Magnetic moments of EuSnGe2P3 (Pmc21)

The starting structure is that of NaGe3P3 (Pmc21), with Na replaced by Eu, and the Ge on one of its sites replaced by Sn.

VASP relaxed the atoms and the lattice in PBE+U, with PBE PAW potentials (P, Ge_d, Sn_d, Eu), a 520 eV cutoff, Gaussian smearing of 0.1 eV, U = 6 eV on Eu f and 7×3×3 k-points along the computed cell's own vectors. The spins are collinear and spin–orbit coupling is left out, so no moment has an orbital part. An atom's moment is the part within a sphere round it, so the atoms' moments needn't add up to the cell's. In a test, a search of spin orders like the one below ended with antiparallel spins for three in four known antiferromagnets, and with parallel ones for seven in eight ferromagnets.

Computing times, on virtual CPUs of a shared Intel Xeon server
Method | k-points | Work | Runs | Total CPU time
PBE+U (VASP) | 7×3×3 | 1 cell of 14 atoms, relaxed | 7 | 21 h
A total includes any relaxation, mostly from another method's geometry, and further runs for band edges, spin states, other properties or references, whose cells and meshes can differ.

The atoms moved far, or the cell changed much in shape, as it relaxed. So its bonds may not be those of the starting structure. The PBE+U formation energy is against the pure elements, each relaxed by the same method, and has no fitted corrections. In a test on known compounds, such values lay typically 0.05 eV per atom from measured enthalpies, and over 0.18 in one case of ten. It doesn't show whether the crystal is stable against other compounds.

The crystal is orthorhombic (Pmc21). Its 14-atom cell in POSCAR format:
EuSnGe2P3
1.0
3.7893 0 0
0 8.5882 0
0 0 10.2458
P Ge Sn Eu
6 4 2 2
Direct
0 0.7374 0.7688
0 0.2626 0.2688
0.5 0.0112 0.5292
0.5 0.9888 0.0292
0.5 0.4737 0.5528
0.5 0.5263 0.0528
0 0.4358 0.7042
0 0.5642 0.2042
0.5 0.7491 0.9136
0.5 0.2509 0.4136
0 0.061 0.703
0 0.939 0.203
0 0.7394 0.4748
0 0.2606 0.9748

Spin moments in μB, in the same order of atoms:
PBE+U: 0.00 0.00 −0.01 −0.01 −0.01 −0.01 −0.01 −0.01 0.01 0.01 −0.01 −0.01 6.74 6.74

Net spin moment of the 14-atom cell: PBE+U gives 14.25 μB
Formation energy: PBE+U gives −0.306 eV/atom
Volume: PBE+U gives 23.82 Å³ per atom

In PBE+U the state given has parallel spins, and no gap or one of under 0.1 eV. Its spins started with sizes of 7 μB on Eu. The crystal was first relaxed from a start with parallel spins, and two other patterns of signs were then tried at that geometry. The first state is the one given. The nearest other had antiparallel spins that cancel, and lay within 1 meV per atom of Eu of it, above or below. So small a difference leaves the true order open. The relaxation kept the symmetry of the atoms and their starting spins. Any distortions of under 0.02 Å were then averaged out.